Relaxed structures: In4AlSb5

In In4AlSb5, every Al atom was replaced by B, Ga or Au. Each began in the structure of In4AlSb5, and the atoms and the lattice relaxed within its symmetry.

In4AlSb5 (R3m), relaxed in rev-vdW-DF2 (CP2K):
{"group": "R3m", "cell": {"a": 4.64, "c": 56.839}, "sites": [["Al", "3a", 0, 0, 0.8], ["In", "3a", 0, 0, 0.0006], ["In", "3a", 0, 0, 0.1982], ["In", "3a", 0, 0, 0.4019], ["In", "3a", 0, 0, 0.5994], ["Sb", "3a", 0, 0, 0.0511], ["Sb", "3a", 0, 0, 0.2487], ["Sb", "3a", 0, 0, 0.4527], ["Sb", "3a", 0, 0, 0.6499], ["Sb", "3a", 0, 0, 0.8475]]}

In4BSb5 (R3m), relaxed in PBEsol (our DFT code):
{"group": "R3m", "cell": {"a": 4.437, "c": 54.973}, "sites": [["B", "3a", 0, 0, 0.8014], ["In", "3a", 0, 0, 0.002], ["In", "3a", 0, 0, 0.1951], ["In", "3a", 0, 0, 0.4055], ["In", "3a", 0, 0, 0.5985], ["Sb", "3a", 0, 0, 0.0529], ["Sb", "3a", 0, 0, 0.246], ["Sb", "3a", 0, 0, 0.4567], ["Sb", "3a", 0, 0, 0.6494], ["Sb", "3a", 0, 0, 0.8425]]}

In4BSb5 (R3m), relaxed in HISS (our DFT code):
{"group": "R3m", "cell": {"a": 4.433, "c": 54.788}, "sites": [["B", "3a", 0, 0, 0.8017], ["In", "3a", 0, 0, 0.0018], ["In", "3a", 0, 0, 0.1952], ["In", "3a", 0, 0, 0.4051], ["In", "3a", 0, 0, 0.5985], ["Sb", "3a", 0, 0, 0.0528], ["Sb", "3a", 0, 0, 0.2461], ["Sb", "3a", 0, 0, 0.4564], ["Sb", "3a", 0, 0, 0.6495], ["Sb", "3a", 0, 0, 0.8429]]}

In4BSb5 (R3m), relaxed in HSE06 (our DFT code):
{"group": "R3m", "cell": {"a": 4.459, "c": 55.162}, "sites": [["B", "3a", 0, 0, 0.1983], ["In", "3a", 0, 0, 0.4015], ["In", "3a", 0, 0, 0.5948], ["In", "3a", 0, 0, 0.8049], ["In", "3a", 0, 0, 0.9982], ["Sb", "3a", 0, 0, 0.1572], ["Sb", "3a", 0, 0, 0.3505], ["Sb", "3a", 0, 0, 0.5435], ["Sb", "3a", 0, 0, 0.7539], ["Sb", "3a", 0, 0, 0.9472]]}

In4GaSb5 (R3m), relaxed in HISS (our DFT code):
{"group": "R3m", "cell": {"a": 4.542, "c": 55.674}, "sites": [["Ga", "3a", 0, 0, 0.1999], ["In", "3a", 0, 0, 0.4006], ["In", "3a", 0, 0, 0.5982], ["In", "3a", 0, 0, 0.8017], ["In", "3a", 0, 0, 0.9994], ["Sb", "3a", 0, 0, 0.1524], ["Sb", "3a", 0, 0, 0.3501], ["Sb", "3a", 0, 0, 0.5475], ["Sb", "3a", 0, 0, 0.7513], ["Sb", "3a", 0, 0, 0.9489]]}

In4GaSb5 (R3m), relaxed in HSE06 (our DFT code):
{"group": "R3m", "cell": {"a": 4.575, "c": 56.06}, "sites": [["Ga", "3a", 0, 0, 0.2], ["In", "3a", 0, 0, 0.4006], ["In", "3a", 0, 0, 0.5981], ["In", "3a", 0, 0, 0.8017], ["In", "3a", 0, 0, 0.9994], ["Sb", "3a", 0, 0, 0.1524], ["Sb", "3a", 0, 0, 0.3501], ["Sb", "3a", 0, 0, 0.5475], ["Sb", "3a", 0, 0, 0.7513], ["Sb", "3a", 0, 0, 0.9489]]}

In4AuSb5 (R3m), relaxed in PBEsol (our DFT code):
{"group": "R3m", "cell": {"a": 4.573, "c": 55.027}, "sites": [["Au", "3a", 0, 0, 0.7971], ["In", "3a", 0, 0, 0.0013], ["In", "3a", 0, 0, 0.1968], ["In", "3a", 0, 0, 0.4036], ["In", "3a", 0, 0, 0.5991], ["Sb", "3a", 0, 0, 0.0525], ["Sb", "3a", 0, 0, 0.2482], ["Sb", "3a", 0, 0, 0.4552], ["Sb", "3a", 0, 0, 0.6503], ["Sb", "3a", 0, 0, 0.8459]]}

In4AuSb5 (R3m), relaxed in r2SCAN (our DFT code):
{"group": "R3m", "cell": {"a": 4.589, "c": 55.686}, "sites": [["Au", "3a", 0, 0, 0.7979], ["In", "3a", 0, 0, 0.0011], ["In", "3a", 0, 0, 0.1974], ["In", "3a", 0, 0, 0.403], ["In", "3a", 0, 0, 0.5993], ["Sb", "3a", 0, 0, 0.052], ["Sb", "3a", 0, 0, 0.2485], ["Sb", "3a", 0, 0, 0.4541], ["Sb", "3a", 0, 0, 0.6502], ["Sb", "3a", 0, 0, 0.8466]]}

In4AuSb5 (R3m), relaxed in HISS (our DFT code):
{"group": "R3m", "cell": {"a": 4.545, "c": 55.63}, "sites": [["Au", "3a", 0, 0, 0.7989], ["In", "3a", 0, 0, 0.0008], ["In", "3a", 0, 0, 0.1981], ["In", "3a", 0, 0, 0.4021], ["In", "3a", 0, 0, 0.5995], ["Sb", "3a", 0, 0, 0.0513], ["Sb", "3a", 0, 0, 0.2489], ["Sb", "3a", 0, 0, 0.453], ["Sb", "3a", 0, 0, 0.6501], ["Sb", "3a", 0, 0, 0.8474]]}

In4AuSb5 (R3m), relaxed in HSE06 (our DFT code):
{"group": "R3m", "cell": {"a": 4.578, "c": 55.835}, "sites": [["Au", "3a", 0, 0, 0.2015], ["In", "3a", 0, 0, 0.4006], ["In", "3a", 0, 0, 0.5975], ["In", "3a", 0, 0, 0.8022], ["In", "3a", 0, 0, 0.9991], ["Sb", "3a", 0, 0, 0.153], ["Sb", "3a", 0, 0, 0.3499], ["Sb", "3a", 0, 0, 0.5465], ["Sb", "3a", 0, 0, 0.7513], ["Sb", "3a", 0, 0, 0.9484]]}

In4AuSb5 (R3m), relaxed in rev-vdW-DF2 (CP2K):
{"group": "R3m", "cell": {"a": 4.662, "c": 56.208}, "sites": [["Au", "3a", 0, 0, 0.2028], ["In", "3a", 0, 0, 0.4008], ["In", "3a", 0, 0, 0.5965], ["In", "3a", 0, 0, 0.803], ["In", "3a", 0, 0, 0.9987], ["Sb", "3a", 0, 0, 0.154], ["Sb", "3a", 0, 0, 0.3497], ["Sb", "3a", 0, 0, 0.5451], ["Sb", "3a", 0, 0, 0.7517], ["Sb", "3a", 0, 0, 0.9476]]}
